Orthorhombic GaTlBi2 from first principles

GaTlBi2 was derived from GaAlBi2 (I-42d) by rearranging the Al and Ga atoms into a pattern of space group Ama2, then replacing Al by Tl.

Structure relaxed by PBEsol in the program GPAW. Relaxed separately: the machine-learned potential PET-OMAD-S.

Computing times, on virtual CPUs of a shared Intel Xeon server
Method | k-points | One run
PBEsol (GPAW) | 4×4×3 | 6.7 min on 8 CPUs
r2SCAN (VASP) | 4×4×3 | not given
HSE06 (VASP) | 2×2×2 | not given
PET-OMAD-S | n/a | under 1 s on 1 CPU
One run is the wall time to compute the 16-atom cell from scratch, at fixed geometry with those k-points, plus any analysis of its bands, orbitals and charges, which differs between methods.

Property | PBEsol | PET-OMAD-S
Formation energy (eV/atom) | n/a | 0.160
Volume per atom (Å³) | 35.59 | 35.59

It has no band gap in PBEsol.

At 0 K, PET-OMAD-S finds a vibration that is very soft or unstable.

The crystal is orthorhombic (Ama2). Its primitive cell in POSCAR format:
GaTlBi2
1.0
-3.2917 -3.2917 -6.5199
-3.2917 -3.2917 6.5199
-6.6329 6.6329 0
Tl Ga Bi
4 4 8
Direct
0.5043 0.005 0.75
0.995 0.4957 0.25
0.5015 0.4985 0
0.5015 0.4985 0.5
0.9981 0.0019 0.5
0.5006 0.0029 0.25
0.9971 0.4994 0.75
0.9981 0.0019 0
0.3629 0.1116 0.0131
0.8884 0.6371 0.5131
0.3562 0.6179 0.75
0.8665 0.1038 0.25
0.8884 0.6371 0.9869
0.3629 0.1116 0.4869
0.3821 0.6438 0.25
0.8962 0.1335 0.75